SrNiPdSi (P-3m1)

SrNiPdSi was modelled from SrNiCuSi (R3m) by replacing Cu by Pd, then relaxing it anew from a structure of space group P-3m1.

r2SCAN: meta-GGA DFT (VASP), gave the structure
HSE06: hybrid DFT (VASP), at the r2SCAN geometry
PET-OMat-S: machine-learned potential, relaxed for itself
SOGGA: plane-wave DFT (VASP), relaxed for itself

Computing times, on virtual CPUs of a shared Intel Xeon server
Method | k-points | One run
r2SCAN (VASP) | 11×11×4 | not given
r2SCAN (GPAW) | 11×11×4 | 4.8 min on 8 CPUs
SOGGA (VASP) | 11×11×4 | not given
SCAN (VASP) | 11×11×4 | not given
HSE06 (VASP) | 10×10×4 | not given
PET-OMat-S | n/a | under 1 s on 1 CPU
PBEsol+DMFT (w2dynamics) | 10×10×4 | not given
One run is the wall time to compute the 8-atom cell from scratch, at fixed geometry with those k-points, plus any analysis of its bands, orbitals and charges, which differs between methods. HSE06 (VASP) takes its exact exchange from every second k-point along each axis. DMFT's k-points and times are for primitive cells, which can have fewer atoms, and one run covers its bands and all the iterations of its loop.

The properties listed below are for a state with no moment on Ni. HSE06 tends to make a metal's bands too wide and its moments too large, so a GGA is often nearer to measurement. SOGGA is a GGA for solids, which keeps the gradient expansion to second order. The density of states is a broadened average over interpolated bands, and can be 20% or more from the value at the Fermi level itself. The k-mesh alone can make changes of about 3% in the density of states, so its trend here is hardly resolved.

The crystal is trigonal (P-3m1). Its primitive cell in JSON:
{"lattice_angstrom": [[4.1284, 0.0, 0.0], [-2.0642, 3.5753, 0.0], [0.0, 0.0, 10.7168]], "species": ["Si", "Si", "Ni", "Ni", "Pd", "Pd", "Sr", "Sr"], "fractional": [[0.0, 0.0, 0.0], [0.0, 0.0, 0.5], [0.3333, 0.6667, 0.9714], [0.6667, 0.3333, 0.0286], [0.3333, 0.6667, 0.5561], [0.6667, 0.3333, 0.4439], [0.3333, 0.6667, 0.2426], [0.6667, 0.3333, 0.7574]]}

At 0 K, PET-OMat-S finds it unstable, with imaginary vibration in a supercell of 32 atoms (down to 34i cm⁻¹).

Method | Formation energy (eV/atom) | Volume per atom (Å³) | Bulk modulus (GPa) | Density of states at E_F (states/eV per atom)
r2SCAN | −0.593 | 19.77 | n/a | 0.52
HSE06 | n/a | n/a | n/a | 0.43
PET-OMat-S | −0.573 | 20.04 | 71 | n/a
SOGGA | −0.583 | 19.18 | n/a | 0.56

It has no band gap in r2SCAN. It has none in HSE06 either. Dynamical mean-field theory (PBEsol+DMFT in w2dynamics; U = 8.5 eV and J = 0.93 eV on Ni d; U = 5.1 eV and J = 0.7 eV on Pd d) describes the paramagnet at 600 K. Such results depend on U and J. The paramagnet is a Fermi liquid. It has a mass enhancement of 1.1 and no large unscreened d moment.